Relaxed structures: Hf2Ag

Biaxial strain was applied to Hf2Ag in the (001) plane. Positive strain is tensile. The atoms and the rest of the lattice relaxed, so that the only stress is the imposed one.

Hf2Ag (I4/mmm), -1.5% biaxial strain in the (001) plane, relaxed in PBEsol:
{"group": "I4/mmm", "cell": {"a": 3.13, "c": 12.065}, "sites": [["Ag", "2a", 0, 0, 0], ["Hf", "4e", 0, 0, 0.3351]]}

Hf2Ag (I4/mmm), +1.5% biaxial strain in the (001) plane, relaxed in PBEsol:
{"group": "I4/mmm", "cell": {"a": 3.225, "c": 11.605}, "sites": [["Ag", "2a", 0, 0, 0], ["Hf", "4e", 0, 0, 0.3358]]}

Hf2Ag (I4/mmm), +3% biaxial strain in the (001) plane, relaxed in PBEsol:
{"group": "I4/mmm", "cell": {"a": 3.273, "c": 11.37}, "sites": [["Ag", "2a", 0, 0, 0], ["Hf", "4e", 0, 0, 0.3362]]}

Hf2Ag (I4/mmm), +3% biaxial strain in the (001) plane, other dimensions held, relaxed in PBEsol:
{"group": "I4/mmm", "cell": {"a": 3.273, "c": 11.836}, "sites": [["Ag", "2a", 0, 0, 0], ["Hf", "4e", 0, 0, 0.3351]]}
